Sc5Sb4Bi (Immm)

The starting structure is a calculated one from the Alexandria database (agm006104278).

Method
We optimised the atoms and lattice with plane-wave r2SCAN in our DFT code, keeping the symmetry. We then ran the hybrid HSE06 (our DFT code) on the result. For comparison we relaxed it with PBEsol (our DFT code) and the machine-learned potential PET-OMat-S.

Computing times, on virtual CPUs of a shared AMD EPYC server
Method | k-points | One run
r2SCAN (our DFT code) | 7×7×7 | 1.8 min on 1 CPU
r2SCAN (VASP) | 7×7×7 | not given
PBEsol (our DFT code) | 7×7×7 | 71 s on 1 CPU
MS-PBEl (VASP) | 7×7×7 | not given
r2SCAN (our DFT code, second run) | 7×7×7 | 63 s on 1 CPU
HSE06 (our DFT code) | 7×7×7 | 91 s on 16 CPUs
PET-OMat-S | n/a | under 1 s on 1 CPU
One run is the wall time to compute the 10-atom cell from scratch, at fixed geometry with those k-points, plus any analysis of its bands, orbitals and charges, which differs between methods.

HSE06 tends to make a metal's bands too wide and its moments too large, so a GGA is often nearer to measurement. The density of states is a broadened average over interpolated bands, and can be 20% or more from the value at the Fermi level itself.

Structure
The crystal is orthorhombic (Immm). Its primitive cell in fractional coordinates:
a, b, c = 4.176, 5.908, 11.058 Å; α, β, γ = 105.49°, 79.12°, 90°
Sc 0 0 0
Sc 0.8005 0.1995 0.3989
Sc 0.1995 0.8005 0.6011
Sc 0.6028 0.3972 0.7944
Sc 0.3972 0.6028 0.2056
Sb 0.4 0.1 0.1999
Sb 0.6 0.9 0.8001
Sb 0.2011 0.2989 0.5977
Sb 0.7989 0.7011 0.4023
Bi 0 0.5 0

Properties
Method | Formation energy (eV/atom) | Bulk modulus (GPa) | Density of states within 0.4 eV of E_F (states/eV per atom) | Shear modulus (GPa)
r2SCAN | −1.081 | n/a | 0.17 | n/a
PBEsol | −0.936 | 71 | 0.22 | 36
PET-OMat-S | −0.873 | 61 | n/a | 30
HSE06 | n/a | n/a | 0.13 | n/a

Stability
At 0 K, PBEsol finds no imaginary vibration at the zone centre.